Relaxed structures: C8H4Cl2N2

Hydrostatic pressure was applied to C8H4Cl2N2. The atoms and the lattice relaxed at each pressure.

C8H4Cl2N2 (C2/c), relaxed in r2SCAN+D3(BJ):
{"group": "C2/c", "cell": {"a": 3.803, "b": 18.833, "c": 10.728, "beta": 95.28}, "sites": [["C", "8f", 0.1024, 0.1109, 0.8091], ["C", "8f", 0.1031, 0.0101, 0.309], ["C", "8f", 0.1032, 0.1372, 0.308], ["C", "8f", 0.2055, 0.0748, 0.3668], ["Cl", "8f", 0.2279, 0.1902, 0.8824], ["H", "8f", 0.1323, 0.4266, 0.5448], ["H", "8f", 0.1847, 0.1873, 0.3508], ["N", "8f", 0.2017, 0.0524, 0.865]]}

C8H4Cl2N2 (C2/c), relaxed in rVV10:
{"group": "C2/c", "cell": {"a": 3.791, "b": 18.813, "c": 10.693, "beta": 95.44}, "sites": [["C", "8f", 0.1031, 0.1123, 0.3097], ["C", "8f", 0.104, 0.0098, 0.8098], ["C", "8f", 0.1042, 0.1378, 0.8087], ["C", "8f", 0.207, 0.0749, 0.8682], ["Cl", "8f", 0.231, 0.1925, 0.3842], ["H", "8f", 0.1287, 0.4264, 0.0424], ["H", "8f", 0.1865, 0.1884, 0.8519], ["N", "8f", 0.2033, 0.0533, 0.3665]]}

C8H4Cl2N2 (C2/c), relaxed in r2SCAN+D3(BJ)-ATM:
{"group": "C2/c", "cell": {"a": 3.824, "b": 18.868, "c": 10.779, "beta": 95.44}, "sites": [["C", "8f", 0.1024, 0.1107, 0.8089], ["C", "8f", 0.1031, 0.0101, 0.3087], ["C", "8f", 0.1031, 0.137, 0.3078], ["C", "8f", 0.2054, 0.0746, 0.3663], ["Cl", "8f", 0.2276, 0.1898, 0.8819], ["H", "8f", 0.1326, 0.4267, 0.5457], ["H", "8f", 0.1844, 0.187, 0.3504], ["N", "8f", 0.2015, 0.0523, 0.8644]]}

C8H4Cl2N2 (C2/c), at 1 GPa, relaxed in r2SCAN+D3(BJ):
{"group": "C2/c", "cell": {"a": 3.681, "b": 18.562, "c": 10.462, "beta": 94.2}, "sites": [["C", "8f", 0.1021, 0.1098, 0.8105], ["C", "8f", 0.1031, 0.0128, 0.3104], ["C", "8f", 0.1044, 0.1416, 0.3092], ["C", "8f", 0.2064, 0.0784, 0.3694], ["Cl", "8f", 0.2281, 0.1902, 0.8852], ["H", "8f", 0.1287, 0.4232, 0.5407], ["H", "8f", 0.1885, 0.1924, 0.3525], ["N", "8f", 0.2014, 0.0505, 0.8677]]}

C8H4Cl2N2 (C2/c), at 1 GPa, relaxed in rVV10:
{"group": "C2/c", "cell": {"a": 3.68, "b": 18.594, "c": 10.47, "beta": 94.38}, "sites": [["C", "8f", 0.1027, 0.1111, 0.3108], ["C", "8f", 0.1037, 0.0123, 0.8109], ["C", "8f", 0.1051, 0.1417, 0.8096], ["C", "8f", 0.2074, 0.0781, 0.8703], ["Cl", "8f", 0.2306, 0.1922, 0.3864], ["H", "8f", 0.1263, 0.4235, 0.0391], ["H", "8f", 0.1898, 0.1927, 0.8533], ["N", "8f", 0.2028, 0.0515, 0.3687]]}

C8H4Cl2N2 (C2/c), at 1 GPa, relaxed in r2SCAN+D3(BJ)-ATM:
{"group": "C2/c", "cell": {"a": 3.695, "b": 18.587, "c": 10.497, "beta": 94.33}, "sites": [["C", "8f", 0.1021, 0.1098, 0.3103], ["C", "8f", 0.1031, 0.0127, 0.8102], ["C", "8f", 0.1043, 0.1414, 0.809], ["C", "8f", 0.2064, 0.0782, 0.869], ["Cl", "8f", 0.2279, 0.19, 0.3848], ["H", "8f", 0.1291, 0.4233, 0.0413], ["H", "8f", 0.1881, 0.1921, 0.8522], ["N", "8f", 0.2014, 0.0505, 0.3673]]}

C8H4Cl2N2 (C2/c), at 2 GPa, relaxed in r2SCAN+D3(BJ)-ATM:
{"group": "C2/c", "cell": {"a": 3.613, "b": 18.418, "c": 10.323, "beta": 93.67}, "sites": [["C", "8f", 0.1022, 0.1092, 0.3112], ["C", "8f", 0.1032, 0.0143, 0.8112], ["C", "8f", 0.1054, 0.144, 0.8097], ["C", "8f", 0.2075, 0.0803, 0.8707], ["Cl", "8f", 0.2289, 0.1902, 0.3865], ["H", "8f", 0.1257, 0.4214, 0.0387], ["H", "8f", 0.1916, 0.1951, 0.8533], ["N", "8f", 0.2018, 0.0495, 0.3691]]}

C8H4Cl2N2 (C2/c), at 4 GPa, relaxed in r2SCAN+D3(BJ)-ATM:
{"group": "C2/c", "cell": {"a": 3.5, "b": 18.195, "c": 10.092, "beta": 92.81}, "sites": [["C", "8f", 0.1024, 0.1086, 0.8124], ["C", "8f", 0.1035, 0.0162, 0.3125], ["C", "8f", 0.1075, 0.1473, 0.3107], ["C", "8f", 0.2095, 0.0829, 0.373], ["Cl", "8f", 0.2309, 0.1904, 0.8886], ["H", "8f", 0.1198, 0.419, 0.5351], ["H", "8f", 0.198, 0.1989, 0.3546], ["N", "8f", 0.2026, 0.0482, 0.8717]]}
